Relaxed structures: Sn2GeS6

Hydrostatic pressure was applied to Sn2GeS6. The atoms and the lattice relaxed at each pressure.

Sn2GeS6 (R-3), at 1 GPa, relaxed in r2SCAN+rVV10 (VASP):
{"group": "R-3", "cell": {"a": 6.181, "c": 17.323}, "sites": [["Ge", "3a", 0, 0, 0], ["S", "18f", 0.0023, 0.6851, 0.0828], ["Sn", "6c", 0, 0, 0.3324]]}

Sn2GeS6 (R-3), at 1 GPa, relaxed in rev-vdW-DF2 (VASP):
{"group": "R-3", "cell": {"a": 6.223, "c": 17.077}, "sites": [["Ge", "3a", 0, 0, 0], ["S", "18f", 0.0032, 0.6856, 0.0851], ["Sn", "6c", 0, 0, 0.3321]]}

Sn2GeS6 (R-3), at 2 GPa, relaxed in r2SCAN+rVV10 (VASP):
{"group": "R-3", "cell": {"a": 6.162, "c": 17.018}, "sites": [["Ge", "3a", 0, 0, 0], ["S", "18f", 0.003, 0.6855, 0.0842], ["Sn", "6c", 0, 0, 0.3321]]}

Sn2GeS6 (R-3), at 2 GPa, relaxed in rev-vdW-DF2 (VASP):
{"group": "R-3", "cell": {"a": 6.203, "c": 16.767}, "sites": [["Ge", "3a", 0, 0, 0], ["S", "18f", 0.0039, 0.6861, 0.0866], ["Sn", "6c", 0, 0, 0.3317]]}

Sn2GeS6 (R-3), at 3 GPa, relaxed in r2SCAN+rVV10 (VASP):
{"group": "R-3", "cell": {"a": 6.144, "c": 16.776}, "sites": [["Ge", "3a", 0, 0, 0], ["S", "18f", 0.0035, 0.3177, 0.0854], ["Sn", "6c", 0, 0, 0.3319]]}

Sn2GeS6 (R-3), at 3 GPa, relaxed in rev-vdW-DF2 (VASP):
{"group": "R-3", "cell": {"a": 6.184, "c": 16.526}, "sites": [["Ge", "3a", 0, 0, 0], ["S", "18f", 0.0047, 0.6865, 0.0878], ["Sn", "6c", 0, 0, 0.3314]]}

Sn2GeS6 (R-3), at 4 GPa, relaxed in r2SCAN+rVV10 (VASP):
{"group": "R-3", "cell": {"a": 6.127, "c": 16.574}, "sites": [["Ge", "3a", 0, 0, 0], ["S", "18f", 0.0041, 0.6862, 0.0864], ["Sn", "6c", 0, 0, 0.3316]]}

Sn2GeS6 (R-3), at 4 GPa, relaxed in rev-vdW-DF2 (VASP):
{"group": "R-3", "cell": {"a": 6.167, "c": 16.325}, "sites": [["Ge", "3a", 0, 0, 0], ["S", "18f", 0.0054, 0.687, 0.0888], ["Sn", "6c", 0, 0, 0.331]]}
